Relaxed structures: MoAgCl6

A uniaxial stress strained MoAgCl6 along [1-100]. Positive strain is tensile. The atoms and the rest of the lattice relaxed, so that the only stress is the imposed one.

MoAgCl6 (R-3), spin-polarized, relaxed in PBEsol:
{"group": "R-3", "cell": {"a": 6.108, "c": 16.808}, "sites": [["Ag", "3a", 0, 0, 0], ["Cl", "18f", 0.0117, 0.6473, 0.0875], ["Mo", "3b", 0, 0, 0.5]]}

MoAgCl6 (R-3), -1% uniaxial strain along [1-100], spin-polarized, relaxed in r2SCAN:
{"group": "P-1", "cell": {"a": 6.164, "b": 6.166, "c": 6.732, "alpha": 63.02, "beta": 62.92, "gamma": 60.7}, "sites": [["Ag", "1a", 0, 0, 0], ["Cl", "2i", 0.1023, 0.4384, 0.7361], ["Cl", "2i", 0.2793, 0.8952, 0.266], ["Cl", "2i", 0.4419, 0.7212, 0.7354], ["Mo", "1h", 0.5, 0.5, 0.5]]}

MoAgCl6 (R-3), -1% uniaxial strain along [1-100], spin-polarized, relaxed in PBEsol:
{"group": "P-1", "cell": {"a": 6.067, "b": 6.068, "c": 6.61, "alpha": 62.99, "beta": 62.84, "gamma": 60.65}, "sites": [["Ag", "1a", 0, 0, 0], ["Cl", "2i", 0.0977, 0.4395, 0.7379], ["Cl", "2i", 0.2777, 0.8999, 0.264], ["Cl", "2i", 0.4423, 0.7236, 0.7379], ["Mo", "1h", 0.5, 0.5, 0.5]]}

MoAgCl6 (R-3), +1% uniaxial strain along [1-100], spin-polarized, relaxed in r2SCAN:
{"group": "P-1", "cell": {"a": 6.181, "b": 6.244, "c": 6.731, "alpha": 90.5, "beta": 117.25, "gamma": 119.63}, "sites": [["Ag", "1a", 0, 0, 0], ["Cl", "2i", 0.16, 0.438, 0.2628], ["Cl", "2i", 0.1755, 0.2813, 0.7345], ["Cl", "2i", 0.4569, 0.8942, 0.7354], ["Mo", "1g", 0, 0.5, 0.5]]}

MoAgCl6 (R-3), +1% uniaxial strain along [1-100], spin-polarized, relaxed in PBEsol:
{"group": "P-1", "cell": {"a": 6.09, "b": 6.15, "c": 6.603, "alpha": 90.39, "beta": 117.32, "gamma": 119.68}, "sites": [["Ag", "1a", 0, 0, 0], ["Cl", "2i", 0.1625, 0.4386, 0.2608], ["Cl", "2i", 0.1782, 0.2788, 0.7373], ["Cl", "2i", 0.46, 0.8979, 0.7374], ["Mo", "1g", 0, 0.5, 0.5]]}

MoAgCl6 (R-3), +2% uniaxial strain along [1-100], spin-polarized, relaxed in r2SCAN:
{"group": "P-1", "cell": {"a": 6.159, "b": 6.28, "c": 6.735, "alpha": 62.33, "beta": 62.93, "gamma": 60.79}, "sites": [["Ag", "1a", 0, 0, 0], ["Cl", "2i", 0.1032, 0.4358, 0.7388], ["Cl", "2i", 0.2769, 0.8931, 0.2643], ["Cl", "2i", 0.4436, 0.7157, 0.7326], ["Mo", "1h", 0.5, 0.5, 0.5]]}

MoAgCl6 (R-3), +2% uniaxial strain along [1-100], spin-polarized, relaxed in PBEsol:
{"group": "P-1", "cell": {"a": 6.074, "b": 6.192, "c": 6.587, "alpha": 90.8, "beta": 117.17, "gamma": 119.36}, "sites": [["Ag", "1a", 0, 0, 0], ["Cl", "2i", 0.1615, 0.4368, 0.2592], ["Cl", "2i", 0.1785, 0.2808, 0.7369], ["Cl", "2i", 0.4595, 0.8952, 0.7372], ["Mo", "1g", 0, 0.5, 0.5]]}

MoAgCl6 (R-3), +2% uniaxial strain along [1-100], other dimensions held, spin-polarized, relaxed in r2SCAN:
{"group": "P-1", "cell": {"a": 6.205, "b": 6.299, "c": 6.751, "alpha": 62.49, "beta": 62.64, "gamma": 60.49}, "sites": [["Ag", "1a", 0, 0, 0], ["Cl", "2i", 0.1054, 0.4354, 0.7382], ["Cl", "2i", 0.2774, 0.8905, 0.2651], ["Cl", "2i", 0.44, 0.7174, 0.7332], ["Mo", "1h", 0.5, 0.5, 0.5]]}

MoAgCl6 (R-3), +2% uniaxial strain along [1-100], other dimensions held, spin-polarized, relaxed in PBEsol:
{"group": "P-1", "cell": {"a": 6.109, "b": 6.201, "c": 6.63, "alpha": 62.41, "beta": 62.57, "gamma": 60.49}, "sites": [["Ag", "1a", 0, 0, 0], ["Cl", "2i", 0.1013, 0.4355, 0.739], ["Cl", "2i", 0.2771, 0.8943, 0.2629], ["Cl", "2i", 0.4394, 0.7199, 0.737], ["Mo", "1h", 0.5, 0.5, 0.5]]}
